Relaxed structures: GaSe2

In a sheet of GaSe2, one Se atom in 48 (2-fold site) was replaced by S or I. All runs used one cell of 72 atoms, in which the atoms and the in-plane lattice relaxed.

A sheet of GaSe2, relaxed in PBEsol:
72
Lattice="-12.716 14.8181 0 -10.0863 -15.7176 0 0 0 15.9141" pbc="T T F"
Se -11.659 -13.115 6.468
Se -16.117 -5.631 6.468
Se -12.317 -5.481 6.468
Se -8.516 -5.331 6.468
Se -4.716 -5.181 6.468
Se -20.575 1.853 6.468
Se -16.774 2.003 6.468
Se -12.974 2.153 6.468
Se -9.174 2.303 6.468
Se -5.373 2.453 6.468
Se -13.631 9.787 6.468
Se -9.831 9.937 6.468
Se -15.261 -9.224 6.964
Se -11.461 -9.075 6.964
Se -7.66 -8.925 6.964
Se -19.719 -1.74 6.964
Se -15.919 -1.591 6.964
Se -12.118 -1.441 6.964
Se -8.318 -1.291 6.964
Se -4.517 -1.141 6.964
Se -0.717 -0.991 6.964
Se -16.576 6.043 6.964
Se -12.776 6.193 6.964
Se -8.975 6.343 6.964
Ga -9.729 -13.646 7.923
Ga -17.987 -6.312 7.923
Ga -14.187 -6.162 7.923
Ga -10.386 -6.012 7.923
Ga -6.586 -5.862 7.923
Ga -18.644 1.322 7.923
Ga -14.844 1.472 7.923
Ga -11.044 1.622 7.923
Ga -7.243 1.772 7.923
Ga -3.443 1.922 7.923
Ga -15.501 9.106 7.923
Ga -11.701 9.256 7.923
Ga -11.676 -11.162 7.991
Ga -7.875 -11.012 7.991
Ga -19.934 -3.828 7.991
Ga -16.133 -3.678 7.991
Ga -12.333 -3.528 7.991
Ga -8.533 -3.378 7.991
Ga -4.732 -3.228 7.991
Ga -16.791 3.956 7.991
Ga -12.99 4.106 7.991
Ga -9.19 4.256 7.991
Ga -5.39 4.406 7.991
Ga -13.648 11.74 7.991
Se -14.401 -8.249 8.95
Se -10.601 -8.099 8.95
Se -6.801 -7.949 8.95
Se -22.66 -0.915 8.95
Se -18.859 -0.765 8.95
Se -15.059 -0.615 8.95
Se -11.258 -0.465 8.95
Se -7.458 -0.316 8.95
Se -3.658 -0.166 8.95
Se -15.716 7.019 8.95
Se -11.916 7.169 8.95
Se -8.116 7.318 8.95
Se -9.745 -11.693 9.446
Se -18.003 -4.359 9.446
Se -14.203 -4.209 9.446
Se -10.403 -4.059 9.446
Se -6.602 -3.909 9.446
Se -2.802 -3.759 9.446
Se -18.661 3.275 9.446
Se -14.86 3.425 9.446
Se -11.06 3.575 9.446
Se -7.26 3.725 9.446
Se -3.459 3.875 9.446
Se -11.717 11.209 9.446

A sheet of GaSe2, relaxed in r2SCAN:
72
Lattice="-13.1671 15.2745 0 -9.9179 -15.7502 0 0 0 15.9141" pbc="T T F"
Se -11.582 -13.056 6.473
Se -16.242 -5.379 6.473
Se -12.394 -5.3 6.473
Se -8.546 -5.221 6.473
Se -4.699 -5.141 6.473
Se -20.901 2.298 6.473
Se -17.054 2.377 6.473
Se -13.206 2.456 6.473
Se -9.359 2.536 6.473
Se -5.511 2.615 6.473
Se -14.019 10.213 6.473
Se -10.171 10.292 6.473
Se -15.257 -9.113 6.973
Se -11.409 -9.034 6.973
Se -7.562 -8.955 6.973
Se -19.916 -1.437 6.973
Se -16.069 -1.357 6.973
Se -12.221 -1.278 6.973
Se -8.374 -1.199 6.973
Se -4.526 -1.119 6.973
Se -0.679 -1.04 6.973
Se -16.881 6.399 6.973
Se -13.034 6.478 6.973
Se -9.186 6.557 6.973
Ga -9.643 -13.641 7.899
Ga -18.15 -6.044 7.899
Ga -14.302 -5.964 7.899
Ga -10.455 -5.885 7.899
Ga -6.607 -5.806 7.899
Ga -18.962 1.713 7.899
Ga -15.115 1.792 7.899
Ga -11.267 1.871 7.899
Ga -7.42 1.951 7.899
Ga -3.572 2.03 7.899
Ga -15.927 9.548 7.899
Ga -12.079 9.627 7.899
Ga -11.568 -11.113 8.015
Ga -7.721 -11.034 8.015
Ga -20.076 -3.515 8.015
Ga -16.228 -3.436 8.015
Ga -12.381 -3.357 8.015
Ga -8.533 -3.278 8.015
Ga -4.686 -3.198 8.015
Ga -17.04 4.32 8.015
Ga -13.193 4.399 8.015
Ga -9.345 4.479 8.015
Ga -5.498 4.558 8.015
Ga -14.005 12.156 8.015
Se -14.462 -8.043 8.941
Se -10.614 -7.964 8.941
Se -6.766 -7.884 8.941
Se -22.969 -0.445 8.941
Se -19.121 -0.366 8.941
Se -15.274 -0.287 8.941
Se -11.426 -0.208 8.941
Se -7.579 -0.128 8.941
Se -3.731 -0.049 8.941
Se -16.086 7.469 8.941
Se -12.239 7.549 8.941
Se -8.391 7.628 8.941
Se -9.629 -11.698 9.441
Se -18.136 -4.1 9.441
Se -14.289 -4.021 9.441
Se -10.441 -3.942 9.441
Se -6.594 -3.863 9.441
Se -2.746 -3.783 9.441
Se -18.949 3.656 9.441
Se -15.101 3.735 9.441
Se -11.254 3.814 9.441
Se -7.406 3.894 9.441
Se -3.559 3.973 9.441
Se -12.066 11.57 9.441

S substituting for Se (2-fold site) in a sheet of GaSe2, 1 in 48, relaxed in PBEsol:
72
Lattice="-12.7161 14.8032 0 -10.0757 -15.6937 0 0 0 15.9141" pbc="T T F"
Se -11.645 -13.084 6.467
Se -16.106 -5.62 6.46
Se -12.305 -5.475 6.464
Se -8.511 -5.352 6.47
Se -4.717 -5.186 6.462
Se -20.564 1.929 6.476
Se -16.767 2.015 6.471
Se -12.97 2.155 6.465
Se -9.167 2.296 6.462
Se -5.368 2.439 6.464
Se -13.631 9.783 6.455
Se -9.83 9.928 6.455
Se -19.699 -1.721 6.941
Se -0.716 -0.978 6.946
Se -15.251 -9.214 6.954
Se -11.422 -9.06 6.97
Se -15.907 -1.578 6.959
Se -12.111 -1.434 6.957
Se -8.302 -1.307 6.959
Se -4.515 -1.148 6.965
Se -16.605 6.048 6.969
Se -12.793 6.2 6.963
Se -8.983 6.34 6.959
S -7.666 -8.939 7.141
Ga -9.71 -13.603 7.919
Ga -17.978 -6.294 7.915
Ga -14.177 -6.153 7.917
Ga -10.384 -6.006 7.932
Ga -6.58 -5.889 7.916
Ga -18.643 1.348 7.923
Ga -14.838 1.479 7.924
Ga -11.039 1.623 7.918
Ga -7.239 1.761 7.919
Ga -3.436 1.915 7.92
Ga -15.496 9.101 7.913
Ga -11.701 9.257 7.913
Ga -11.663 -11.14 8
Ga -7.861 -10.953 8.04
Ga -19.922 -3.806 7.972
Ga -16.121 -3.667 7.983
Ga -12.324 -3.52 7.985
Ga -8.519 -3.394 7.988
Ga -4.735 -3.236 7.991
Ga -16.782 3.961 8.001
Ga -12.983 4.109 7.987
Ga -9.182 4.251 7.983
Ga -5.386 4.395 7.984
Ga -13.65 11.74 7.977
Se -14.388 -8.242 8.94
Se -22.633 -0.898 8.928
Se -18.856 -0.747 8.934
Se -15.048 -0.61 8.948
Se -11.245 -0.465 8.943
Se -7.452 -0.327 8.947
Se -3.646 -0.173 8.947
Se -11.932 7.175 8.948
Se -8.121 7.314 8.945
Se -10.606 -8.083 8.973
Se -6.819 -7.969 8.973
Se -15.749 7.025 8.953
Se -17.996 -4.339 9.434
Se -14.194 -4.2 9.441
Se -10.396 -4.048 9.445
Se -6.596 -3.935 9.447
Se -2.795 -3.752 9.439
Se -14.849 3.432 9.448
Se -11.053 3.578 9.44
Se -7.256 3.717 9.44
Se -3.46 3.868 9.446
Se -11.716 11.214 9.43
Se -9.739 -11.671 9.468
Se -18.641 3.281 9.471

S substituting for Se (2-fold site) in a sheet of GaSe2, 1 in 48, relaxed in r2SCAN:
72
Lattice="-13.1659 15.2574 0 -9.9072 -15.7243 0 0 0 15.9141" pbc="T T F"
Se -11.565 -13.025 6.472
Se -16.231 -5.367 6.465
Se -12.382 -5.295 6.471
Se -8.541 -5.244 6.478
Se -4.702 -5.149 6.47
Se -20.887 2.376 6.484
Se -17.045 2.39 6.474
Se -13.2 2.458 6.468
Se -9.351 2.527 6.465
Se -5.504 2.6 6.467
Se -14.019 10.208 6.46
Se -10.171 10.284 6.46
Se -15.241 -9.102 6.96
Se -11.362 -9.019 6.977
Se -19.898 -1.415 6.951
Se -16.057 -1.344 6.966
Se -12.213 -1.272 6.966
Se -8.36 -1.216 6.967
Se -4.525 -1.128 6.973
Se -0.678 -1.026 6.955
Se -16.915 6.405 6.978
Se -13.048 6.483 6.967
Se -9.19 6.553 6.964
S -7.568 -8.964 7.16
Ga -9.622 -13.597 7.896
Ga -18.141 -6.025 7.89
Ga -14.294 -5.954 7.893
Ga -10.453 -5.88 7.91
Ga -6.603 -5.834 7.898
Ga -18.958 1.739 7.899
Ga -15.107 1.799 7.898
Ga -11.261 1.872 7.893
Ga -7.414 1.938 7.892
Ga -3.563 2.022 7.895
Ga -15.92 9.541 7.891
Ga -12.079 9.628 7.888
Ga -11.554 -11.091 8.024
Ga -20.063 -3.492 7.997
Ga -16.216 -3.424 8.006
Ga -12.371 -3.35 8.01
Ga -8.521 -3.293 8.013
Ga -4.689 -3.207 8.015
Ga -17.03 4.326 8.024
Ga -13.183 4.402 8.007
Ga -9.336 4.472 8.005
Ga -5.492 4.545 8.005
Ga -14.007 12.154 8.001
Ga -7.706 -10.973 8.071
Se -14.45 -8.035 8.932
Se -22.943 -0.428 8.92
Se -19.117 -0.347 8.926
Se -15.265 -0.28 8.939
Se -11.416 -0.206 8.936
Se -7.572 -0.141 8.937
Se -3.72 -0.057 8.938
Se -16.111 7.472 8.945
Se -12.254 7.553 8.936
Se -8.397 7.622 8.934
Se -10.616 -7.949 8.965
Se -6.782 -7.904 8.974
Se -18.129 -4.08 9.429
Se -14.281 -4.011 9.436
Se -10.435 -3.931 9.441
Se -6.589 -3.886 9.443
Se -2.74 -3.775 9.434
Se -15.087 3.743 9.44
Se -11.245 3.817 9.432
Se -7.401 3.884 9.432
Se -3.558 3.965 9.44
Se -12.064 11.573 9.425
Se -9.622 -11.676 9.465
Se -18.925 3.661 9.467

I substituting for Se (2-fold site) in a sheet of GaSe2, 1 in 48, spin-polarized, relaxed in PBEsol:
72
Lattice="-12.7915 15.0228 0 -9.8746 -15.6932 0 0 0 15.9141" pbc="T T F"
I -7.256 -9.421 5.651
Se -11.418 -13.184 6.29
Se -20.372 1.713 6.277
Se -8.417 -5.02 6.386
Se -16.614 2.167 6.401
Se -5.319 2.583 6.448
Se -12.299 -5.352 6.495
Se -12.836 2.3 6.483
Se -9.083 2.445 6.514
Se -11.449 -9.02 6.598
Se -16.04 -5.508 6.596
Se -9.954 10.051 6.633
Se -4.763 -5.257 6.684
Se -13.761 9.939 6.654
Se -15.812 -1.464 6.987
Se -12.027 -1.309 7.03
Se -4.479 -1.17 6.956
Se -8.322 -1.09 7.049
Se -12.826 6.379 7.043
Se -8.884 6.492 7.04
Se -14.821 -9.076 7.06
Se -19.626 -1.63 7.065
Se -0.693 -1.05 7.055
Se -16.907 6.367 7.202
Ga -7.552 -11.126 7.462
Ga -11.436 -11.088 7.646
Ga -10.251 -5.872 7.749
Ga -9.493 -13.659 7.77
Ga -18.491 1.422 7.839
Ga -3.361 1.935 7.831
Ga -14.739 1.634 7.901
Ga -16.674 4.143 7.913
Ga -14.107 -5.992 8.043
Ga -12.242 -3.406 8.041
Ga -8.481 -3.196 8.041
Ga -10.941 1.759 7.978
Ga -7.146 1.915 7.955
Ga -12.879 4.251 8.002
Ga -9.082 4.389 8.038
Ga -5.249 4.482 8.029
Ga -17.899 -6.148 8.082
Ga -6.75 -5.8 8.066
Ga -19.84 -3.68 8.146
Ga -16.054 -3.517 8.077
Ga -4.743 -3.208 8.081
Ga -15.623 9.292 8.147
Ga -11.831 9.406 8.093
Ga -13.744 11.921 8.146
Se -9.813 -8.115 8.372
Se -3.643 -0.117 8.912
Se -9.422 -11.5 9.002
Se -22.566 -0.61 9.001
Se -18.685 -0.605 8.987
Se -14.967 -0.44 8.954
Se -11.216 -0.312 9.027
Se -7.378 -0.146 9.009
Se -14.123 -8.092 9.09
Se -12 7.292 9.074
Se -8.103 7.433 9.076
Se -18.654 3.477 9.201
Se -15.888 7.211 9.184
Se -13.129 -11.791 9.332
Se -7.486 -7.601 9.34
Se -10.333 -4.053 9.443
Se -14.793 3.598 9.412
Se -14.113 -4.026 9.529
Se -6.624 -3.745 9.534
Se -10.967 3.732 9.483
Se -7.133 3.873 9.482
Se -17.889 -4.184 9.582
Se -2.84 -3.714 9.592
Se -11.828 11.359 9.615
